Crystal record: Rb3In2I5 (C2/m)

This crystal was modelled from Tl3In2I5 (C2/m) by replacing Tl by Rb.

How was it computed?
HSE06: hybrid DFT, gave the structure
r2SCAN: meta-GGA DFT, relaxed for itself
PET-MAD-S 1.6: machine-learned potential, relaxed for itself

Computing times, on virtual CPUs of a shared AMD EPYC server
Method | k-points | One run
HSE06 | 6×6×6 | 56 s on 16 CPUs
r2SCAN | 6×6×6 | 98 s on 2 CPUs
HSEsol | 3×3×3 | 63 s on 2 CPUs
PET-MAD-S 1.6 | n/a | under 1 s on 1 CPU
One run is the wall time to compute the 10-atom cell from scratch, at fixed geometry with those k-points, plus any analysis of its bands, orbitals and charges, which differs between methods.

Spin-orbit coupling is left out of the properties listed below, though the crystal holds I. The formation energy's elemental references include the I2 molecule.

Where are the atoms?
The crystal is monoclinic (C2/m). Its primitive cell in extended XYZ format, in Å:
10
Lattice="0 -5.1581 0 -8.5357 2.579 -0.0162 -2.3395 2.579 -10.9875" pbc="T T T"
In -7.707 0 -4.448
In -3.169 0 -6.556
I -5.438 2.579 -5.502
I -9.461 0 -7.567
I -1.414 0 -3.437
I -4.673 0 -9.813
I -6.202 0 -1.191
Rb 0 0 0
Rb -3.8 -2.579 -2.258
Rb -7.075 2.579 -8.746

Rb has 6 I at 3.63 to 3.73 Å; In has 6 I at 3.56 to 3.59 Å.

What does the calculation predict?
Property | HSE06 | r2SCAN | PET-MAD-S 1.6
Band gap (eV) | 3.20 | 2.76 | n/a
Formation energy (eV/atom) | −1.250 | −1.351 | −1.347
Volume per atom (Å³) | 48.36 | 47.40 | 47.01
Bulk modulus (GPa) | n/a | n/a | 11
Harmonic-mean electron mass (m_e) | n/a | 0.658 | n/a

What is known of its stability?
At 0 K, PBEsol in a DFT program finds no imaginary vibration at the zone centre.